Relaxed structures: InAlPSb

One point defect at a time was put into InAlPSb: Sb-on-Al antisite; Al-on-In antisite; Sb vacancy. The perfect cell has 32 atoms. Its lattice was held, and the atoms relaxed.

A neutral Sb-on-Al antisite in InAlPSb (Pmm2), 32-atom cell, relaxed in PBE (VASP):
{"group": "Fmm2", "cell": {"a": 16.988, "b": 17.291, "c": 12.185}, "sites": [["Al", "4a", 0, 0, 0.9926], ["Al", "8b", 0.25, 0.25, 0.4865], ["Al", "8c", 0, 0.2468, 0.9873], ["Al", "8d", 0.2356, 0, 0.9872], ["In", "16e", 0.1264, 0.124, 0.7638], ["In", "16e", 0.1295, 0.1256, 0.2665], ["P", "8d", 0.1168, 0, 0.8838], ["P", "8d", 0.1502, 0, 0.3801], ["P", "16e", 0.1249, 0.2485, 0.8856], ["Sb", "4a", 0, 0, 0.4656], ["Sb", "8c", 0, 0.1242, 0.1231], ["Sb", "8c", 0, 0.1281, 0.6162], ["Sb", "16e", 0.2499, 0.1253, 0.6124]]}

A neutral Al-on-In antisite in InAlPSb (Pmm2), 32-atom cell, relaxed in PBE (VASP):
{"group": "Fmm2", "cell": {"a": 16.988, "b": 17.291, "c": 12.185}, "sites": [["Al", "4a", 0, 0, 0.0157], ["Al", "16e", 0.1242, 0.1243, 0.7392], ["Al", "16e", 0.1244, 0.1233, 0.2348], ["In", "4a", 0, 0, 0.5143], ["In", "8b", 0.25, 0.25, 0.0142], ["In", "8c", 0, 0.248, 0.0127], ["In", "8d", 0.2483, 0, 0.0132], ["P", "8c", 0, 0.1181, 0.1279], ["P", "8c", 0, 0.1262, 0.6349], ["P", "16e", 0.2494, 0.1244, 0.6356], ["Sb", "8d", 0.1184, 0, 0.8713], ["Sb", "8d", 0.1257, 0, 0.3652], ["Sb", "16e", 0.1251, 0.2489, 0.3632]]}

A neutral Sb vacancy in InAlPSb (Pmm2), 32-atom cell, spin-polarized, relaxed in PBE (VASP):
{"group": "Fmm2", "cell": {"a": 16.988, "b": 17.291, "c": 12.185}, "sites": [["Al", "8c", 0, 0.116, 0.3497], ["Al", "8c", 0, 0.1308, 0.8674], ["Al", "16e", 0.2485, 0.1227, 0.3634], ["In", "8d", 0.0886, 0, 0.6399], ["In", "8d", 0.1342, 0, 0.1302], ["In", "16e", 0.1254, 0.2464, 0.6408], ["P", "16e", 0.1241, 0.1236, 0.7648], ["P", "16e", 0.1261, 0.1235, 0.2548], ["Sb", "4a", 0, 0, 0.9904], ["Sb", "8b", 0.25, 0.25, 0.4889], ["Sb", "8c", 0, 0.2377, 0.4905], ["Sb", "8d", 0.2282, 0, 0.4957]]}
